Relaxed structures: TiO2

Films of TiO2 with (001) faces were cut to different thicknesses. Each has the bulk's composition, and bare surfaces. The in-plane lattice was held at the bulk's, and all atoms relaxed.

The (001) surface of TiO2 (P42/mnm), 5.9 Å film, relaxed in PBEsol (Quantum ESPRESSO):
12
Lattice="4.5851 0 0 0 4.5851 0 0 0 17.4138" pbc="T T F"
O 1.288 1.288 6.387
O 3.297 3.297 6.387
Ti 0 0 6.898
Ti 2.293 2.293 7.506
O 3.627 0.958 8.03
O 0.958 3.627 8.03
O 1.334 1.334 9.384
O 3.251 3.251 9.384
Ti 0 0 9.908
Ti 2.293 2.293 10.516
O 3.581 1.004 11.027
O 1.004 3.581 11.027
